Relaxed structures: In11SnSe12

A second Sn atom was put on In sites at different distances from the first, in Sn-doped InSe. All runs used one cell of 24 atoms, in which the atoms and the lattice relaxed.

In11SnSe12 (Cm), relaxed in r2SCAN:
{"group": "Cm", "cell": {"a": 11.028, "b": 8.279, "c": 14.869, "beta": 90.14}, "sites": [["In", "2a", 0.0799, 0.5, 0.8004], ["In", "2a", 0.0803, 0.5, 0.2021], ["In", "2a", 0.0882, 0, 0.7899], ["In", "2a", 0.1388, 0, 0.5004], ["In", "2a", 0.1449, 0.5, 0.4995], ["In", "4b", 0.3577, 0.2481, 0.9982], ["In", "4b", 0.4151, 0.2536, 0.7036], ["In", "4b", 0.4197, 0.2438, 0.3086], ["Se", "2a", 0.003, 0, 0.9935], ["Se", "2a", 0.0052, 0.5, 0.0025], ["Se", "2a", 0.2525, 0, 0.3493], ["Se", "2a", 0.259, 0.5, 0.65], ["Se", "2a", 0.2635, 0.5, 0.3504], ["Se", "2a", 0.2653, 0, 0.6467], ["Se", "4b", 0.2369, 0.2498, 0.8503], ["Se", "4b", 0.2411, 0.2518, 0.1483], ["Se", "4b", 0.4951, 0.2478, 0.5038], ["Sn", "2a", 0.0881, 0, 0.1896]]}

In11SnSe12 (Cm), relaxed in PBEsol:
{"group": "Cm", "cell": {"a": 10.842, "b": 8.214, "c": 14.764, "beta": 90.05}, "sites": [["In", "2a", 0.0763, 0.5, 0.8036], ["In", "2a", 0.0777, 0.5, 0.1994], ["In", "2a", 0.0857, 0, 0.7936], ["In", "2a", 0.1377, 0, 0.5003], ["In", "2a", 0.1436, 0.5, 0.4995], ["In", "4b", 0.359, 0.2485, 0.9983], ["In", "4b", 0.4178, 0.2539, 0.7006], ["In", "4b", 0.422, 0.2449, 0.3091], ["Se", "2a", 0.0092, 0, 0.9928], ["Se", "2a", 0.0107, 0.5, 0.0023], ["Se", "2a", 0.2514, 0, 0.3477], ["Se", "2a", 0.2564, 0.5, 0.6518], ["Se", "2a", 0.2611, 0.5, 0.3486], ["Se", "2a", 0.2639, 0, 0.648], ["Se", "4b", 0.2388, 0.2505, 0.8489], ["Se", "4b", 0.2437, 0.2522, 0.1503], ["Se", "4b", 0.4896, 0.248, 0.504], ["Sn", "2a", 0.0845, 0, 0.1898]]}

In5SnSe6 (P-1), close pair, relaxed in r2SCAN:
{"group": "P-1", "cell": {"a": 6.84, "b": 6.855, "c": 15.24, "alpha": 89.87, "beta": 89.8, "gamma": 74.33}, "sites": [["In", "2i", 0.1916, 0.9344, 0.5676], ["In", "2i", 0.2059, 0.9573, 0.9556], ["In", "2i", 0.2273, 0.484, 0.7524], ["In", "2i", 0.2681, 0.0253, 0.2457], ["In", "2i", 0.2869, 0.539, 0.0403], ["Se", "2i", 0.1139, 0.3597, 0.899], ["Se", "2i", 0.1217, 0.3664, 0.6036], ["Se", "2i", 0.1296, 0.8792, 0.7653], ["Se", "2i", 0.3713, 0.6234, 0.241], ["Se", "2i", 0.3764, 0.1281, 0.3956], ["Se", "2i", 0.3898, 0.1379, 0.0984], ["Sn", "2i", 0.2858, 0.5374, 0.4217]]}

In5SnSe6 (P-1), close pair, relaxed in PBEsol:
{"group": "P-1", "cell": {"a": 6.71, "b": 6.736, "c": 15.067, "alpha": 89.98, "beta": 89.97, "gamma": 75.32}, "sites": [["In", "2i", 0.1885, 0.9313, 0.5667], ["In", "2i", 0.2032, 0.9587, 0.9531], ["In", "2i", 0.2294, 0.4863, 0.7511], ["In", "2i", 0.2689, 0.0226, 0.2475], ["In", "2i", 0.2925, 0.5491, 0.0482], ["Se", "2i", 0.1179, 0.3654, 0.9004], ["Se", "2i", 0.1261, 0.366, 0.5991], ["Se", "2i", 0.135, 0.8869, 0.7628], ["Se", "2i", 0.3641, 0.6167, 0.2437], ["Se", "2i", 0.3764, 0.1225, 0.4008], ["Se", "2i", 0.3881, 0.1386, 0.0984], ["Sn", "2i", 0.2892, 0.5387, 0.4301]]}

In5SnSe6 (Cm), middle pair, relaxed in r2SCAN:
{"group": "Cm", "cell": {"a": 10.93, "b": 8.292, "c": 15.05, "beta": 90.18}, "sites": [["In", "2a", 0.0806, 0, 0.7932], ["In", "2a", 0.0806, 0.5, 0.7933], ["In", "2a", 0.1417, 0, 0.5004], ["In", "2a", 0.1418, 0.5, 0.5005], ["In", "4b", 0.3562, 0.25, 0.995], ["In", "4b", 0.4138, 0.25, 0.7049], ["In", "4b", 0.4263, 0.25, 0.3181], ["Se", "2a", 0.0033, 0.5, 0.9917], ["Se", "2a", 0.0033, 0, 0.9917], ["Se", "2a", 0.2539, 0.5, 0.3497], ["Se", "2a", 0.2539, 0, 0.3498], ["Se", "2a", 0.2614, 0, 0.6482], ["Se", "2a", 0.2614, 0.5, 0.6482], ["Se", "4b", 0.2337, 0.25, 0.849], ["Se", "4b", 0.2476, 0.25, 0.1474], ["Se", "4b", 0.4939, 0.25, 0.5101], ["Sn", "2a", 0.0875, 0.5, 0.1921], ["Sn", "2a", 0.0876, 0, 0.1922]]}

In5SnSe6 (Cm), middle pair, relaxed in PBEsol:
{"group": "Cm", "cell": {"a": 10.682, "b": 8.226, "c": 14.97, "beta": 90.08}, "sites": [["In", "2a", 0.0776, 0.5, 0.797], ["In", "2a", 0.0779, 0, 0.7968], ["In", "2a", 0.1413, 0.5, 0.4998], ["In", "2a", 0.1414, 0, 0.4998], ["In", "4b", 0.357, 0.25, 0.9962], ["In", "4b", 0.4175, 0.2501, 0.7017], ["In", "4b", 0.4284, 0.25, 0.3177], ["Se", "2a", 0.0099, 0, 0.9927], ["Se", "2a", 0.0099, 0.5, 0.9928], ["Se", "2a", 0.2526, 0, 0.3473], ["Se", "2a", 0.2527, 0.5, 0.3473], ["Se", "2a", 0.2593, 0.5, 0.6495], ["Se", "2a", 0.2594, 0, 0.6495], ["Se", "4b", 0.2366, 0.25, 0.8481], ["Se", "4b", 0.2495, 0.2499, 0.1503], ["Se", "4b", 0.4884, 0.25, 0.5091], ["Sn", "2a", 0.0814, 0, 0.1905], ["Sn", "2a", 0.0816, 0.5, 0.1906]]}

In5SnSe6 (Cm), far pair, relaxed in r2SCAN:
{"group": "Cm", "cell": {"a": 10.967, "b": 8.301, "c": 15.116, "beta": 90.01}, "sites": [["In", "2a", 0.0664, 0.5, 0.1897], ["In", "2a", 0.0777, 0.5, 0.7962], ["In", "2a", 0.0819, 0, 0.8017], ["In", "2a", 0.1517, 0.5, 0.502], ["In", "4b", 0.3541, 0.2445, 0.9965], ["In", "4b", 0.4189, 0.2531, 0.7074], ["In", "4b", 0.4247, 0.2559, 0.3122], ["Se", "2a", 0.0046, 0.5, 0.9841], ["Se", "2a", 0.251, 0.5, 0.3506], ["Se", "2a", 0.2544, 0, 0.3558], ["Se", "2a", 0.2635, 0.5, 0.6519], ["Se", "2a", 0.2642, 0, 0.6455], ["Se", "2a", 0.4999, 0.5, 0.9928], ["Se", "4b", 0.2358, 0.2513, 0.849], ["Se", "4b", 0.2444, 0.2496, 0.1464], ["Se", "4b", 0.4992, 0.252, 0.513], ["Sn", "2a", 0.0876, 0, 0.1781], ["Sn", "2a", 0.143, 0, 0.5023]]}

In5SnSe6 (Cm), far pair, relaxed in PBEsol:
{"group": "Cm", "cell": {"a": 10.726, "b": 8.241, "c": 14.969, "beta": 90.05}, "sites": [["In", "2a", 0.0642, 0, 0.8113], ["In", "2a", 0.0757, 0, 0.2011], ["In", "2a", 0.0795, 0.5, 0.1961], ["In", "2a", 0.15, 0, 0.4995], ["In", "4b", 0.3555, 0.2541, 0.002], ["In", "4b", 0.4225, 0.2463, 0.2956], ["In", "4b", 0.4278, 0.2451, 0.689], ["Se", "2a", 0.0065, 0.5, 0.0053], ["Se", "2a", 0.0104, 0, 0.0114], ["Se", "2a", 0.2508, 0, 0.6529], ["Se", "2a", 0.2535, 0.5, 0.6487], ["Se", "2a", 0.2607, 0, 0.3477], ["Se", "2a", 0.2628, 0.5, 0.354], ["Se", "4b", 0.2382, 0.2487, 0.1518], ["Se", "4b", 0.2459, 0.2476, 0.8497], ["Se", "4b", 0.4909, 0.2504, 0.4904], ["Sn", "2a", 0.0851, 0.5, 0.8159], ["Sn", "2a", 0.1392, 0.5, 0.4993]]}
